Relaxed structures: Mn2PCl

In Mn2PCl, every Cl atom was replaced by F, Br or I. Each began in the structure of Mn2PCl, and the atoms and the lattice relaxed within its symmetry.

Mn2PCl (R3m), spin-polarized, unstable to distortion according to a learned potential, relaxed in PBE (VASP):
{"group": "R3m", "cell": {"a": 3.703, "c": 18.09}, "sites": [["Cl", "3a", 0, 0, 0.4999], ["Mn", "3a", 0, 0, 0.2741], ["Mn", "3a", 0, 0, 0.726], ["P", "3a", 0, 0, 0]]}

Mn2PF (R-3m), spin-polarized, unstable to distortion according to a learned potential, relaxed in PBE (VASP):
{"group": "R-3m", "cell": {"a": 3.626, "c": 15.731}, "sites": [["F", "3b", 0, 0, 0.5], ["Mn", "6c", 0, 0, 0.2615], ["P", "3a", 0, 0, 0]]}

Mn2PBr (R-3m), spin-polarized, unstable to distortion according to a learned potential, relaxed in PBE (VASP):
{"group": "R-3m", "cell": {"a": 3.749, "c": 18.564}, "sites": [["Br", "3b", 0, 0, 0.5], ["Mn", "6c", 0, 0, 0.2773], ["P", "3a", 0, 0, 0]]}

Mn2PI (R-3m), spin-polarized, unstable to distortion according to a learned potential, relaxed in PBE (VASP):
{"group": "R-3m", "cell": {"a": 3.837, "c": 19.044}, "sites": [["I", "3b", 0, 0, 0.5], ["Mn", "6c", 0, 0, 0.2815], ["P", "3a", 0, 0, 0]]}

Mn2PBr (R-3m), held on the lattice of Mn2PCl, spin-polarized, relaxed in PBE (VASP):
{"group": "R-3m", "cell": {"a": 3.701, "c": 18.087}, "sites": [["Br", "3b", 0, 0, 0.5], ["Mn", "6c", 0, 0, 0.2768], ["P", "3a", 0, 0, 0]]}
